Relaxed structures: In2Al2GaP4As

In In2Al2GaP4As, every P atom was replaced by N or Sb. Each began in the structure of In2Al2GaP4As, and the atoms and the lattice relaxed within its symmetry.

In2Al2GaP4As (Imm2), relaxed in BEEF-vdW (VASP):
{"group": "Imm2", "cell": {"a": 4.053, "b": 20.235, "c": 5.75}, "sites": [["Al", "4d", 0, 0.2013, 0.0013], ["As", "2b", 0, 0.5, 0.7364], ["Ga", "2a", 0, 0, 0.9888], ["In", "4d", 0, 0.3933, 0.0038], ["P", "4d", 0, 0.1022, 0.7764], ["P", "4d", 0, 0.2913, 0.731]]}

In2Al2GaP4As (Imm2), relaxed in r2SCAN+D3(BJ)-ATM+SOC (our DFT code):
{"group": "Imm2", "cell": {"a": 3.998, "b": 19.95, "c": 5.671}, "sites": [["Al", "4d", 0, 0.2009, 0.9984], ["As", "2b", 0, 0.5, 0.2653], ["Ga", "2a", 0, 0, 0.0104], ["In", "4d", 0, 0.3941, 0.9968], ["P", "4d", 0, 0.1014, 0.2249], ["P", "4d", 0, 0.292, 0.2671]]}

In2Al2GaP4As (Imm2), relaxed in LDA (CP2K):
{"group": "Imm2", "cell": {"a": 3.977, "b": 19.827, "c": 5.632}, "sites": [["Al", "4d", 0, 0.2008, 0.9978], ["As", "2b", 0, 0.5, 0.2651], ["Ga", "2a", 0, 0, 0.0112], ["In", "4d", 0, 0.3939, 0.9968], ["P", "4d", 0, 0.1014, 0.2253], ["P", "4d", 0, 0.2918, 0.2669]]}

In2Al2GaN4As (Imm2), relaxed in PBEsol (our DFT code):
{"group": "Imm2", "cell": {"a": 3.409, "b": 17.313, "c": 4.817}, "sites": [["Al", "4d", 0, 0.2033, 0.005], ["As", "2b", 0, 0.5, 0.7491], ["Ga", "2a", 0, 0, 0.9203], ["In", "4d", 0, 0.3773, 0.0228], ["N", "4d", 0, 0.1099, 0.793], ["N", "4d", 0, 0.2828, 0.7195]]}

In2Al2GaN4As (Imm2), relaxed in BEEF-vdW (VASP):
{"group": "Imm2", "cell": {"a": 3.456, "b": 17.575, "c": 4.884}, "sites": [["Al", "4d", 0, 0.2038, 0.0024], ["As", "2b", 0, 0.5, 0.7506], ["Ga", "2a", 0, 0, 0.9248], ["In", "4d", 0, 0.3771, 0.0229], ["N", "4d", 0, 0.1108, 0.7948], ["N", "4d", 0, 0.2825, 0.7173]]}

In2Al2GaN4As (Imm2), relaxed in r2SCAN+D3(BJ)-ATM+SOC (our DFT code):
{"group": "Imm2", "cell": {"a": 3.418, "b": 17.286, "c": 4.794}, "sites": [["Al", "4d", 0, 0.2033, 0.9964], ["As", "2b", 0, 0.5, 0.2522], ["Ga", "2a", 0, 0, 0.0754], ["In", "4d", 0, 0.3778, 0.977], ["N", "4d", 0, 0.1102, 0.2068], ["N", "4d", 0, 0.283, 0.281]]}

In2Al2GaN4As (Imm2), relaxed in LDA (CP2K):
{"group": "Imm2", "cell": {"a": 3.389, "b": 17.219, "c": 4.782}, "sites": [["Al", "4d", 0, 0.2034, 0.0044], ["As", "2b", 0, 0.5, 0.7496], ["Ga", "2a", 0, 0, 0.922], ["In", "4d", 0, 0.3771, 0.0222], ["N", "4d", 0, 0.1102, 0.7939], ["N", "4d", 0, 0.2826, 0.7188]]}

In2Al2GaSb4As (Imm2), relaxed in PBEsol (our DFT code):
{"group": "Imm2", "cell": {"a": 4.386, "b": 21.947, "c": 6.201}, "sites": [["Al", "4d", 0, 0.2004, 0.9953], ["As", "2b", 0, 0.5, 0.7328], ["Ga", "2a", 0, 0, 0.0229], ["In", "4d", 0, 0.4047, 0.9922], ["Sb", "4d", 0, 0.0972, 0.7704], ["Sb", "4d", 0, 0.2977, 0.7393]]}

In2Al2GaSb4As (Imm2), relaxed in BEEF-vdW (VASP):
{"group": "Imm2", "cell": {"a": 4.475, "b": 22.389, "c": 6.34}, "sites": [["Al", "4d", 0, 0.2008, 0.995], ["As", "2b", 0, 0.5, 0.7355], ["Ga", "2a", 0, 0, 0.0227], ["In", "4d", 0, 0.4039, 0.9926], ["Sb", "4d", 0, 0.0979, 0.7718], ["Sb", "4d", 0, 0.2968, 0.7366]]}

In2Al2GaSb4As (Imm2), relaxed in r2SCAN+D3(BJ)-ATM+SOC (our DFT code):
{"group": "Imm2", "cell": {"a": 4.38, "b": 21.934, "c": 6.206}, "sites": [["Al", "4d", 0, 0.2004, 0.0046], ["As", "2b", 0, 0.5, 0.2668], ["Ga", "2a", 0, 0, 0.9773], ["In", "4d", 0, 0.4045, 0.008], ["Sb", "4d", 0, 0.0972, 0.2291], ["Sb", "4d", 0, 0.2974, 0.2611]]}

In2Al2GaSb4As (Imm2), relaxed in LDA (CP2K):
{"group": "Imm2", "cell": {"a": 4.349, "b": 21.753, "c": 6.15}, "sites": [["Al", "4d", 0, 0.2004, 0.9955], ["As", "2b", 0, 0.5, 0.7331], ["Ga", "2a", 0, 0, 0.0222], ["In", "4d", 0, 0.4044, 0.9925], ["Sb", "4d", 0, 0.0973, 0.7704], ["Sb", "4d", 0, 0.2975, 0.7389]]}
